Relaxed structures: CsI

Films of CsI with (001) faces were cut to different thicknesses. Each has the bulk's composition, and bare surfaces. The in-plane lattice was held at the bulk's, and all atoms relaxed.

The (001) surface of CsI (Fm-3m), 7.8 Å film, relaxed in r2SCAN (GPAW):
4
Lattice="5.514 0 0 0 5.514 0 0 0 16.8977" pbc="T T F"
I 0 0 6.519
Cs 2.757 2.757 6.546
Cs 0 0 10.352
I 2.757 2.757 10.378

The (001) surface of CsI (Fm-3m), 11.7 Å film, relaxed in r2SCAN (GPAW):
6
Lattice="5.514 0 0 0 5.514 0 0 0 20.7954" pbc="T T F"
I 0 0 6.519
Cs 2.757 2.757 6.543
Cs 0 0 10.398
I 2.757 2.757 10.398
I 0 0 14.276
Cs 2.757 2.757 14.253

The (001) surface of CsI (Fm-3m), 15.6 Å film, relaxed in r2SCAN (GPAW):
8
Lattice="5.514 0 0 0 5.514 0 0 0 24.693" pbc="T T F"
I 0 0 6.513
Cs 2.757 2.757 6.537
Cs 0 0 10.387
I 2.757 2.757 10.385
I 0 0 14.308
Cs 2.757 2.757 14.306
Cs 0 0 18.156
I 2.757 2.757 18.18
